Relaxed structures: TiS2I2

In a sheet of TiS2I2, one S atom in 12 (site 1 of 2) was replaced by Cl or Sb. All runs used one cell of 30 atoms, in which the atoms and the in-plane lattice relaxed.

A sheet of TiS2I2, relaxed in r2SCAN:
30
Lattice="10.6414 6.1888 0 -10.2106 6.1138 0 0 0 16.8998" pbc="T T F"
S -8.543 6.716 6.527
S -1.592 6.741 6.527
S 5.359 6.766 6.527
I -1.946 1.446 6.787
I -6.092 3.929 6.787
I 0.859 3.954 6.787
I -5.206 7.585 6.787
I 1.744 7.61 6.787
I -2.401 10.092 6.787
S -2.428 5.345 7.74
S 4.523 5.37 7.74
S 1.263 11.509 7.74
Ti 0.365 1.508 8.45
Ti -7.129 5.995 8.45
Ti -0.178 6.02 8.45
Ti 6.772 6.045 8.45
Ti -2.895 7.647 8.45
Ti 4.056 7.672 8.45
S 2.614 2.182 9.16
S -0.646 8.321 9.16
S 6.305 8.346 9.16
I -0.672 3.574 10.113
I -4.818 6.056 10.113
I 2.133 6.081 10.113
I 9.084 6.106 10.113
I -3.932 9.713 10.113
I 3.019 9.738 10.113
S -8.432 6.901 10.372
S -1.481 6.926 10.372
S 5.469 6.951 10.372

Cl substituting for S (site 1 of 2) in a sheet of TiS2I2, 1 in 12, spin-polarized, relaxed in r2SCAN:
30
Lattice="10.5903 6.1737 0 -10.1488 6.0768 0 0 0 16.8998" pbc="T T F"
S -8.473 6.705 6.381
S -1.556 6.745 6.489
S 5.301 6.683 6.524
I -2.008 1.453 6.608
I -6.006 3.847 6.608
I 1.013 3.911 6.848
I 1.752 7.573 6.764
I -5.266 7.671 6.848
I -2.388 10.052 6.764
S 1.268 11.46 7.549
S -2.402 5.331 7.678
S 4.494 5.335 7.804
Ti 0.3 1.498 8.223
Ti -7.057 5.903 8.223
Ti -0.169 5.997 8.431
Ti 6.756 6.039 8.43
Ti -2.869 7.614 8.431
Ti 4.047 7.661 8.43
S 6.3 8.351 9.086
S -0.629 8.292 9.15
S 2.244 1.577 9.598
I -0.717 3.556 10.009
I -4.763 5.978 10.009
I 9.163 6.115 10.012
I 2.977 9.82 10.012
I 2.126 6.104 10.136
I -3.859 9.687 10.136
S -1.471 6.886 10.346
S 5.486 6.992 10.357
Cl -8.191 7.177 11.609

Cl substituting for S (site 1 of 2) in a sheet of TiS2I2, 1 in 12, spin-polarized, relaxed in PBEsol:
30
Lattice="10.362 5.9875 0 -9.9768 5.9738 0 0 0 16.8998" pbc="T T F"
S -8.345 6.565 6.362
S 5.17 6.5 6.536
S -1.552 6.593 6.483
I -1.992 1.426 6.642
I -5.898 3.765 6.642
I 1.679 7.394 6.788
I -2.371 9.819 6.788
I 1.008 3.813 6.869
I -5.211 7.537 6.869
S 1.168 11.134 7.547
S -2.401 5.174 7.686
S 4.363 5.154 7.835
Ti 0.304 1.447 8.22
Ti -6.964 5.799 8.22
Ti -0.191 5.859 8.419
Ti 6.605 5.879 8.439
Ti -2.841 7.446 8.419
Ti 3.944 7.472 8.439
S -0.626 8.139 9.132
S 6.174 8.178 9.077
S 2.201 1.542 9.601
I -0.722 3.469 9.972
I -4.698 5.849 9.972
I 8.988 5.922 9.994
I 2.857 9.593 9.994
I 2.07 5.959 10.111
I -3.821 9.486 10.111
S -1.472 6.726 10.335
S 5.359 6.816 10.362
Cl -8.041 7.073 11.636

Sb substituting for S (site 1 of 2) in a sheet of TiS2I2, 1 in 12, spin-polarized, relaxed in r2SCAN:
30
Lattice="10.6397 6.1697 0 -10.225 6.1224 0 0 0 16.8998" pbc="T T F"
S -8.569 6.701 6.464
S -1.607 6.728 6.529
S 5.337 6.727 6.513
I -1.98 1.447 6.759
I -6.087 3.906 6.759
I 0.827 3.97 6.757
I -5.189 7.572 6.757
I 1.725 7.619 6.789
I -2.395 10.086 6.789
S -2.441 5.337 7.747
S 4.501 5.331 7.728
S 1.27 11.535 7.773
Ti 0.36 1.525 8.381
Ti -7.123 6.006 8.381
Ti -0.189 6.017 8.447
Ti 6.75 6.015 8.43
Ti -2.904 7.643 8.447
Ti 4.043 7.636 8.43
S 2.64 2.223 9.078
S 6.289 8.317 9.142
S -0.656 8.317 9.162
I -0.692 3.56 10.117
I -4.832 6.04 10.117
I 2.12 6.07 10.104
I 9.096 6.089 10.106
I -3.948 9.704 10.104
I 3 9.739 10.106
S -1.493 6.919 10.372
S 5.454 6.923 10.358
Sb -8.393 6.996 10.855

Sb substituting for S (site 1 of 2) in a sheet of TiS2I2, 1 in 12, spin-polarized, relaxed in PBEsol:
30
Lattice="10.4047 5.9566 0 -10.0668 6.0277 0 0 0 16.8998" pbc="T T F"
S 5.194 6.522 6.511
S -8.448 6.578 6.466
S -1.625 6.554 6.536
I -1.959 1.424 6.785
I -5.989 3.837 6.785
I 0.803 3.857 6.783
I -5.148 7.421 6.783
I 1.631 7.427 6.819
I -2.393 9.836 6.819
S 4.357 5.124 7.743
S -2.456 5.165 7.776
S 1.15 11.188 7.775
Ti 0.352 1.48 8.381
Ti 6.581 5.829 8.425
Ti -7.031 5.901 8.381
Ti 3.929 7.417 8.425
Ti -0.227 5.869 8.453
Ti -2.888 7.463 8.453
S 2.606 2.199 9.062
S 6.153 8.123 9.12
S -0.665 8.157 9.152
I -0.693 3.485 10.091
I -4.77 5.926 10.091
I 2.062 5.917 10.08
I 8.913 5.896 10.082
I -3.926 9.503 10.08
I 2.887 9.504 10.082
S 5.318 6.729 10.354
S -1.503 6.758 10.379
Sb -8.288 6.846 10.828

Sb substituting for S (site 1 of 2) in a sheet of TiS2I2, 1 in 12, spin-polarized, relaxed in HSE06:
30
Lattice="10.6125 6.1494 0 -10.2029 6.1092 0 0 0 16.8998" pbc="T T F"
S -8.553 6.683 6.461
S 5.319 6.701 6.537
S -1.605 6.712 6.554
I -1.992 1.399 6.766
I -6.106 3.862 6.766
I 0.785 3.948 6.764
I -5.17 7.513 6.764
I 1.716 7.558 6.809
I -2.427 10.039 6.809
S -2.432 5.331 7.77
S 4.491 5.318 7.754
S 1.268 11.51 7.776
Ti 0.352 1.524 8.361
Ti -7.102 5.987 8.361
Ti 6.73 5.998 8.435
Ti 4.032 7.613 8.435
Ti -0.191 6.003 8.454
Ti -2.898 7.624 8.454
S 2.632 2.213 9.049
S 6.268 8.286 9.129
S -0.661 8.289 9.156
I -0.654 3.566 10.112
I -4.828 6.065 10.112
I 2.115 6.097 10.1
I 9.08 6.106 10.093
I -3.904 9.701 10.1
I 3.018 9.736 10.093
S 5.44 6.903 10.345
S -1.493 6.9 10.362
Sb -8.368 6.992 10.817
